Computed properties of Pb2ZnSe3 (I4/mmm)

Pb2ZnSe3 was built from Pb2ZnTe3 (I4/mmm; itself made from PbTe by substitution) by replacing Te by Se.

We optimised the atoms and lattice with plane-wave PBE in VASP, keeping the symmetry. For comparison we relaxed it with the machine-learned potential MACE-MPA-0.

Computing times, on virtual CPUs of a shared server
Method | k-points | One run
PBE (VASP) | 8×8×8 | 1.8 min on 1 CPU
SCAN (VASP) | 8×8×8 | 17 min on 1 CPU
MACE-MPA-0 | n/a | under 1 s on 1 CPU
One run is the wall time to compute the 6-atom cell from scratch, at fixed geometry with those k-points, plus any analysis of its bands, orbitals and charges, which differs between methods.

A machine-learned potential finds that this structure, once disturbed, distorts and gains at least 68 meV per atom. The density of states is a broadened average over interpolated bands, and can be 20% or more from the value at the Fermi level itself. The orbitals' densities at the program's own Fermi level add up to more than the PBE density of states. Two such values in three are over 10% too low, and some by half.

The crystal is tetragonal (I4/mmm). Its primitive cell in JSON:
{"lattice_angstrom": [[0.0, -4.3271, 0.0], [-4.3271, 0.0, 0.0], [2.1636, -2.1636, -8.7755]], "species": ["Zn", "Se", "Se", "Se", "Pb", "Pb"], "fractional": [[0.5, 0.5, 0.0], [0.0, 0.0, 0.0], [0.3572, 0.6428, 0.2856], [0.6428, 0.3572, 0.7144], [0.8393, 0.1607, 0.3214], [0.1607, 0.8393, 0.6786]]}

Property | Method and value
Formation energy (eV/atom) | PBE gives −0.454, MACE-MPA-0 gives −0.463
Volume per atom (Å³) | PBE gives 27.39, MACE-MPA-0 gives 28.54
Density of states at E_F (states/eV per atom) | PBE gives 0.04

It has no band gap in PBE, and the states at the Fermi level are mainly Se p.

At 0 K, MACE-MPA-0 finds it unstable, with imaginary vibration at the zone centre (down to 112i cm⁻¹).